Orthorhombic BaNiGe from first principles

The starting structure is a guess, made by putting other elements into another crystal's structure, and relaxing or resizing it with learned potentials.

Method
Structure relaxed by r2SCAN in our DFT code. Relaxed separately: PBEsol (our DFT code) and the machine-learned potential MACE-MPA-0.

Computing times, on virtual CPUs of a shared AMD EPYC server
Method | k-points | One run
r2SCAN (our DFT code) | 5×5×4 | 89 s on 1 CPU
r2SCAN (VASP) | 5×5×4 | not given
PBEsol (our DFT code) | 5×5×4 | 54 s on 1 CPU
r2SCAN+rVV10 (our DFT code) | 5×5×4 | 49 s on 1 CPU
MACE-MPA-0 | n/a | under 1 s on 1 CPU
One run is the wall time to compute the 12-atom cell from scratch, at fixed geometry with those k-points, plus any analysis of its bands, orbitals and charges, which differs between methods.

The properties listed below are for a state with no moment on Ni. The density of states is a broadened average over interpolated bands, and can be 20% or more from the value at the Fermi level itself.

Structure
{"space_group": "Cmce (No. 64)", "abc_angstrom": [10.07, 7.745, 7.746], "angles": [90, 90, 90], "sites": [["Ni", "8f", 0, 0.1164, 0.3838], ["Ge", "8f", 0, 0.3237, 0.1768], ["Ba", "8d", 0.1914, 0, 0]]}

Stability
At 0 K, PBEsol finds no imaginary vibration at the zone centre.

Properties
Property | r2SCAN | PBEsol | MACE-MPA-0
Formation energy (eV/atom) | −0.536 | −0.509 | −0.519
Volume per atom (Å³) | 25.17 | 24.26 | 25.70
Bulk modulus (GPa) | n/a | 58 | 52
Density of states within 0.4 eV of E_F (states/eV per atom) | 0.69 | 0.71 | n/a
Shear modulus (GPa) | n/a | 21 | 21
Debye temperature from elasticity (K) | n/a | 213 | 217
Highest phonon at Γ (cm⁻¹) | n/a | 338 | 295

It has no band gap in r2SCAN, and the states at the Fermi level are mainly Ge p and Ni d.

Experiment
A sample of this composition has been made, with a cell that fits Pnma (Hlukhyy et al., 2012).